Relaxed structures: BaIn2Sb

In BaIn2Sb, one In atom in 16 was replaced by Ge or Sn. All runs used one cell of 32 atoms, in which the atoms and the lattice relaxed.

BaIn2Sb (P4mm), relaxed in HSE06:
{"group": "P4mm", "cell": {"a": 4.603, "c": 6.416}, "sites": [["Ba", "1a", 0, 0, 0.9969], ["In", "2c", 0, 0.5, 0.5407], ["Sb", "1b", 0.5, 0.5, 0.2108]]}

BaIn2Sb (P4mm), relaxed in HSEsol:
{"group": "P4mm", "cell": {"a": 4.531, "c": 6.329}, "sites": [["Ba", "1a", 0, 0, 0.9958], ["In", "2c", 0, 0.5, 0.5416], ["Sb", "1b", 0.5, 0.5, 0.2101]]}

Ge substituting for In in BaIn2Sb (P4mm), 1 in 16, relaxed in r2SCAN:
{"group": "Fmm2", "cell": {"a": 18.292, "b": 18.442, "c": 12.797}, "sites": [["Ba", "8c", 0, 0.1236, 0.8701], ["Ba", "8c", 0, 0.1255, 0.3727], ["Ba", "16e", 0.2494, 0.1254, 0.3737], ["Ge", "4a", 0, 0, 0.6258], ["In", "4a", 0, 0, 0.1471], ["In", "8b", 0.25, 0.25, 0.146], ["In", "8c", 0, 0.2466, 0.1459], ["In", "8d", 0.2497, 0, 0.6487], ["In", "16e", 0.1223, 0.1257, 0.6472], ["In", "16e", 0.1262, 0.1246, 0.1451], ["Sb", "8d", 0.1211, 0, 0.4848], ["Sb", "8d", 0.1257, 0, 0.9803], ["Sb", "16e", 0.1248, 0.25, 0.4805]]}

Ge substituting for In in BaIn2Sb (P4mm), 1 in 16, relaxed in PBEsol:
{"group": "Fmm2", "cell": {"a": 18.094, "b": 18.227, "c": 12.388}, "sites": [["Ba", "8c", 0, 0.1229, 0.8718], ["Ba", "8c", 0, 0.1256, 0.3751], ["Ba", "16e", 0.2492, 0.1253, 0.3761], ["Ge", "4a", 0, 0, 0.6279], ["In", "4a", 0, 0, 0.1482], ["In", "8b", 0.25, 0.25, 0.1473], ["In", "8c", 0, 0.2475, 0.1471], ["In", "8d", 0.2495, 0, 0.6499], ["In", "16e", 0.1227, 0.1256, 0.6481], ["In", "16e", 0.1256, 0.1248, 0.1464], ["Sb", "8d", 0.1215, 0, 0.4802], ["Sb", "8d", 0.126, 0, 0.9762], ["Sb", "16e", 0.1246, 0.2496, 0.9756]]}

Ge substituting for In in BaIn2Sb (P4mm), 1 in 16, relaxed in HSE06:
{"group": "Fmm2", "cell": {"a": 18.305, "b": 18.491, "c": 12.745}, "sites": [["Ba", "8c", 0, 0.1236, 0.8717], ["Ba", "8c", 0, 0.1258, 0.3735], ["Ba", "16e", 0.2495, 0.1255, 0.3748], ["Ge", "4a", 0, 0, 0.6248], ["In", "4a", 0, 0, 0.1474], ["In", "8b", 0.25, 0.25, 0.146], ["In", "8c", 0, 0.2461, 0.1459], ["In", "8d", 0.2493, 0, 0.6487], ["In", "16e", 0.1216, 0.1256, 0.647], ["In", "16e", 0.1266, 0.1245, 0.1448], ["Sb", "8d", 0.1206, 0, 0.4836], ["Sb", "8d", 0.1259, 0, 0.9796], ["Sb", "16e", 0.1249, 0.2498, 0.48]]}

Sn substituting for In in BaIn2Sb (P4mm), 1 in 16, relaxed in r2SCAN:
{"group": "Fmm2", "cell": {"a": 18.362, "b": 18.475, "c": 12.801}, "sites": [["Ba", "8c", 0, 0.1246, 0.8711], ["Ba", "8c", 0, 0.1252, 0.3726], ["Ba", "16e", 0.2498, 0.1256, 0.3735], ["In", "4a", 0, 0, 0.1465], ["In", "8b", 0.25, 0.25, 0.1458], ["In", "8c", 0, 0.2472, 0.1459], ["In", "8d", 0.25, 0, 0.1481], ["In", "16e", 0.1253, 0.1274, 0.6471], ["In", "16e", 0.1258, 0.1249, 0.1451], ["Sb", "8d", 0.1242, 0, 0.4813], ["Sb", "8d", 0.1252, 0, 0.9804], ["Sb", "16e", 0.1248, 0.2499, 0.4801], ["Sn", "4a", 0, 0, 0.6362]]}

Sn substituting for In in BaIn2Sb (P4mm), 1 in 16, relaxed in PBEsol:
{"group": "Fmm2", "cell": {"a": 18.17, "b": 18.273, "c": 12.376}, "sites": [["Ba", "8c", 0, 0.1242, 0.8733], ["Ba", "8c", 0, 0.1252, 0.3752], ["Ba", "16e", 0.2497, 0.1256, 0.3759], ["In", "4a", 0, 0, 0.1477], ["In", "8b", 0.25, 0.25, 0.1471], ["In", "8c", 0, 0.2482, 0.1471], ["In", "8d", 0.25, 0, 0.1494], ["In", "16e", 0.1254, 0.125, 0.1465], ["In", "16e", 0.1256, 0.127, 0.6479], ["Sb", "8d", 0.1245, 0, 0.4762], ["Sb", "8d", 0.1254, 0, 0.9761], ["Sb", "16e", 0.1247, 0.2498, 0.9752], ["Sn", "4a", 0, 0, 0.6382]]}

Sn substituting for In in BaIn2Sb (P4mm), 1 in 16, relaxed in HSE06:
{"group": "Fmm2", "cell": {"a": 18.384, "b": 18.523, "c": 12.741}, "sites": [["Ba", "8c", 0, 0.1244, 0.8722], ["Ba", "8c", 0, 0.1253, 0.3737], ["Ba", "16e", 0.2498, 0.1256, 0.3746], ["In", "4a", 0, 0, 0.1468], ["In", "8b", 0.25, 0.25, 0.1457], ["In", "8c", 0, 0.2469, 0.1458], ["In", "8d", 0.2498, 0, 0.6482], ["In", "16e", 0.1249, 0.1274, 0.647], ["In", "16e", 0.1261, 0.1249, 0.1448], ["Sb", "8d", 0.1238, 0, 0.4806], ["Sb", "8d", 0.1254, 0, 0.9797], ["Sb", "16e", 0.1248, 0.2499, 0.4792], ["Sn", "4a", 0, 0, 0.6354]]}

Sn substituting for In in BaIn2Sb (P4mm), 1 in 16, relaxed in HSEsol:
{"group": "Fmm2", "cell": {"a": 18.095, "b": 18.231, "c": 12.566}, "sites": [["Ba", "8c", 0, 0.1243, 0.8716], ["Ba", "8c", 0, 0.1252, 0.3734], ["Ba", "16e", 0.2498, 0.1256, 0.3741], ["In", "4a", 0, 0, 0.1474], ["In", "8b", 0.25, 0.25, 0.1462], ["In", "8c", 0, 0.2472, 0.1464], ["In", "8d", 0.2499, 0, 0.6488], ["In", "16e", 0.1253, 0.1272, 0.6473], ["In", "16e", 0.1259, 0.125, 0.1453], ["Sb", "8d", 0.1243, 0, 0.4799], ["Sb", "8d", 0.1253, 0, 0.9792], ["Sb", "16e", 0.1247, 0.2499, 0.4787], ["Sn", "4a", 0, 0, 0.6368]]}
